Relaxed structures: InSb

Shear strain was applied to InSb between [0001] and [11-20]. The strain is the decrease of the right angle between them, in hundredths of a radian. Only the atoms relaxed in the strained cells.

InSb (P63mc), relaxed in PBE+D3(BJ) (CP2K):
{"group": "P6_3mc", "cell": {"a": 4.629, "c": 7.629}, "sites": [["In", "2b", "1/3", "2/3", 0.0007], ["Sb", "2b", "1/3", "2/3", 0.3743]]}

InSb (P63mc), +0.75% shear strain between [0001] and [11-20], relaxed in PBEsol (VASP):
{"group": "Cc", "cell": {"a": 4.6, "b": 7.967, "c": 7.568, "beta": 90.43}, "sites": [["In", "4a", 0.4994, 0.1666, 0.4995], ["Sb", "4a", 0.0006, 0.3333, 0.6255]]}

InSb (P63mc), +0.75% shear strain between [0001] and [11-20], relaxed in r2SCAN (VASP):
{"group": "Cc", "cell": {"a": 4.625, "b": 8.01, "c": 7.611, "beta": 90.43}, "sites": [["In", "4a", 0.4995, 0.1667, 0.4995], ["Sb", "4a", 0.0005, 0.3333, 0.6255]]}

InSb (P63mc), +0.75% shear strain between [0001] and [11-20], relaxed in PBE+D3(BJ) (CP2K):
{"group": "Cc", "cell": {"a": 4.629, "b": 8.018, "c": 7.629, "beta": 90.43}, "sites": [["In", "4a", 0.4994, 0.1666, 0.4993], ["Sb", "4a", 0.0006, 0.3333, 0.6257]]}

InSb (P63mc), +1.5% shear strain between [0001] and [11-20], relaxed in PBEsol (VASP):
{"group": "Cc", "cell": {"a": 4.6, "b": 7.967, "c": 7.568, "beta": 90.86}, "sites": [["In", "4a", 0.4989, 0.1666, 0.4995], ["Sb", "4a", 0.0011, 0.3333, 0.6255]]}

InSb (P63mc), +1.5% shear strain between [0001] and [11-20], relaxed in r2SCAN (VASP):
{"group": "Cc", "cell": {"a": 4.625, "b": 8.01, "c": 7.611, "beta": 90.86}, "sites": [["In", "4a", 0.4989, 0.1666, 0.4995], ["Sb", "4a", 0.0011, 0.3333, 0.6255]]}

InSb (P63mc), +1.5% shear strain between [0001] and [11-20], relaxed in PBE+D3(BJ) (CP2K):
{"group": "Cc", "cell": {"a": 4.629, "b": 8.018, "c": 7.629, "beta": 90.86}, "sites": [["In", "4a", 0.4988, 0.1665, 0.4993], ["Sb", "4a", 0.0012, 0.3332, 0.6257]]}

InSb (P63mc), +2.25% shear strain between [0001] and [11-20], relaxed in PBEsol (VASP):
{"group": "Cc", "cell": {"a": 4.6, "b": 7.967, "c": 7.568, "beta": 91.29}, "sites": [["In", "4a", 0.4983, 0.1665, 0.4995], ["Sb", "4a", 0.0017, 0.3333, 0.6255]]}

InSb (P63mc), +2.25% shear strain between [0001] and [11-20], relaxed in r2SCAN (VASP):
{"group": "Cc", "cell": {"a": 4.625, "b": 8.01, "c": 7.612, "beta": 91.29}, "sites": [["In", "4a", 0.4984, 0.1666, 0.4995], ["Sb", "4a", 0.0016, 0.3334, 0.6255]]}

InSb (P63mc), +2.25% shear strain between [0001] and [11-20], relaxed in PBE+D3(BJ) (CP2K):
{"group": "Cc", "cell": {"a": 4.629, "b": 8.018, "c": 7.629, "beta": 91.29}, "sites": [["In", "4a", 0.4982, 0.1664, 0.4993], ["Sb", "4a", 0.0018, 0.3332, 0.6257]]}
